Computed properties of In2Ga5P6Sb (R3m)

This crystal was modelled from In2Ga5As6Sb (R3m; itself made from GaAs by substitution) by replacing As by P.

How was it computed?
We optimised the atoms and lattice with plane-wave r2SCAN in VASP, keeping the symmetry. We then ran the hybrid HSE06 (VASP) on the result. For comparison we relaxed it with PBEsol (VASP).

Computing times, on virtual CPUs of a shared Intel Xeon server
Method | k-points | One run
r2SCAN (VASP) | 7×7×7 | 4.3 min on 16 CPUs
PBEsol (VASP) | 7×7×7 | 3.3 min on 12 CPUs
MS0 (VASP) | 7×7×7 | 6.8 min on 6 CPUs
HSE06 (VASP) | 4×4×4 | 61 min on 16 CPUs
One run is the wall time to compute the 14-atom cell from scratch, at fixed geometry with those k-points, plus any analysis of its bands, orbitals and charges, which differs between methods.

Spin-orbit coupling is left out of the properties listed below, though the crystal holds Sb. The formation energy's elemental references include orthorhombic P.

What does the calculation predict?
Property | Method and value
Band gap (eV) | r2SCAN gives 0.29, HSE06 gives 0.71, PBEsol gives 0.00
Formation energy (eV/atom) | r2SCAN gives −0.384, PBEsol gives −0.260
Volume per atom (Å³) | r2SCAN gives 22.94, PBEsol gives 22.73

The r2SCAN gap is so narrow that the bands may be crossed or inverted. The tight-binding model GFN1-xTB has no result, as it failed a test of convergence.

What is known of its stability?
At 0 K, the machine-learned potential PET-OMat-S finds no imaginary vibration in a supercell of 56 atoms.

Where are the atoms?
data_In2Ga5P6Sb
_symmetry_space_group_name_H-M 'R3m'
_symmetry_Int_Tables_number 160
_cell_length_a 4.014
_cell_length_b 4.014
_cell_length_c 69.058
_cell_angle_alpha 90
_cell_angle_beta 90
_cell_angle_gamma 120
loop_
_atom_site_label
_atom_site_fract_x
_atom_site_fract_y
_atom_site_fract_z
Ga1 0 0 0.0054
Ga2 0 0 0.7167
Ga3 0 0 0.4282
Ga4 0 0 0.8569
Ga5 0 0 0.5683
P1 0 0 0.0394
P2 0 0 0.7509
P3 0 0 0.4623
P4 0 0 0.1796
P5 0 0 0.8911
P6 0 0 0.6024
In1 0 0 0.1426
In2 0 0 0.2828
Sb1 0 0 0.3235